Relaxed structures: HgMn

In HgMn, every Hg atom was replaced by Al, Ni, Ga or Pd. Each began in the structure of HgMn, and the atoms and the lattice relaxed within its symmetry.

HgMn (Pm-3m), spin-polarized, relaxed in RPBE (SIESTA):
{"group": "Pm-3m", "cell": {"a": 3.33}, "sites": [["Hg", "1b", 0.5, 0.5, 0.5], ["Mn", "1a", 0, 0, 0]]}

AlMn (Pm-3m), spin-polarized, not the ground state, relaxed in RPBE (SIESTA):
{"group": "Pm-3m", "cell": {"a": 3.05}, "sites": [["Al", "1b", 0.5, 0.5, 0.5], ["Mn", "1a", 0, 0, 0]]}

NiMn (Pm-3m), spin-polarized, relaxed in PBEsol (VASP):
{"group": "Pm-3m", "cell": {"a": 2.843}, "sites": [["Mn", "1a", 0, 0, 0], ["Ni", "1b", 0.5, 0.5, 0.5]]}

NiMn (Pm-3m), spin-polarized, relaxed in RPBE (SIESTA):
{"group": "Pm-3m", "cell": {"a": 2.944}, "sites": [["Mn", "1a", 0, 0, 0], ["Ni", "1b", 0.5, 0.5, 0.5]]}

GaMn (Pm-3m), spin-polarized, not the ground state, unstable to distortion according to a learned potential, relaxed in PBEsol (VASP):
{"group": "Pm-3m", "cell": {"a": 2.981}, "sites": [["Ga", "1b", 0.5, 0.5, 0.5], ["Mn", "1a", 0, 0, 0]]}

GaMn (Pm-3m), spin-polarized, not the ground state, unstable to distortion according to a learned potential, relaxed in RPBE (SIESTA):
{"group": "Pm-3m", "cell": {"a": 3.142}, "sites": [["Ga", "1b", 0.5, 0.5, 0.5], ["Mn", "1a", 0, 0, 0]]}

PdMn (Pm-3m), spin-polarized, relaxed in RPBE (SIESTA):
{"group": "Pm-3m", "cell": {"a": 3.147}, "sites": [["Mn", "1a", 0, 0, 0], ["Pd", "1b", 0.5, 0.5, 0.5]]}

PdMn (Pm-3m), held on the lattice of HgMn, spin-polarized, relaxed in PBEsol (VASP):
{"group": "Pm-3m", "cell": {"a": 3.236}, "sites": [["Mn", "1a", 0, 0, 0], ["Pd", "1b", 0.5, 0.5, 0.5]]}

PdMn (Pm-3m), held on the lattice of HgMn, spin-polarized, relaxed in RPBE (SIESTA):
{"group": "Pm-3m", "cell": {"a": 3.33}, "sites": [["Mn", "1a", 0, 0, 0], ["Pd", "1b", 0.5, 0.5, 0.5]]}
